Tetragonal Sc5InN6 from first principles

The starting structure is that of ScN (Fm-3m), with 1/6 of the Sc replaced by In in one ordered arrangement.

PBEsol: plane-wave DFT (VASP), gave the structure
G0W0@PBE: many-body GW (VASP), at the PBEsol geometry
PET-MAD-S 1.6: machine-learned potential, relaxed for itself

Computing times, on virtual CPUs of a shared server
Method | k-points | One run
PBEsol (VASP) | 10×10×2 | 3.1 min on 1 CPU
r2SCAN (VASP) | 10×10×2 | 6.6 min on 2 CPUs
PBE0 (VASP) | 6×6×1 | 6.5 min on 12 CPUs
G0W0@PBE (VASP) | 5×5×1 | 27 min on 16 CPUs
PET-MAD-S 1.6 | n/a | under 1 s on 1 CPU
One run is the wall time to compute the 12-atom cell from scratch, at fixed geometry with those k-points, plus any analysis of its bands, orbitals and charges, which differs between methods.

The G0W0@PBE gap is rough, as its k-mesh is coarse.

The crystal is tetragonal (P4/mmm). Its primitive cell in extended XYZ format, in Å:
12
Lattice="3.1809 0 0 0 3.1809 0 0 0 13.5684" pbc="T T T"
N 0 0 2.235
N 1.59 1.59 4.426
N 0 0 6.784
N 1.59 1.59 9.142
N 0 0 11.334
N 1.59 1.59 0
Sc 0 0 0
Sc 1.59 1.59 2.228
Sc 0 0 4.469
Sc 0 0 9.099
Sc 1.59 1.59 11.34
In 1.59 1.59 6.784

Sc has 6 N at 2.20 to 2.31 Å; In has 6 N at 2.25 to 2.36 Å.

Band gap (eV): PBEsol gives 0.04, G0W0@PBE gives 1.08
Formation energy (eV/atom): PBEsol gives −1.697, PET-MAD-S 1.6 gives −1.837
Volume per atom (Å³): PBEsol gives 11.44, PET-MAD-S 1.6 gives 11.50
Bulk modulus (GPa): PBEsol gives 206, PET-MAD-S 1.6 gives 195
Shear modulus (GPa): PBEsol gives 147, PET-MAD-S 1.6 gives 149
Debye temperature from elasticity (K): PBEsol gives 782, PET-MAD-S 1.6 gives 787

The PBEsol gap is so narrow that the bands may be crossed or inverted. The hybrid PBE0 in the program VASP disagrees on the band gap, giving 1.79 eV.

At 0 K, PBEsol finds no imaginary vibration at the zone centre.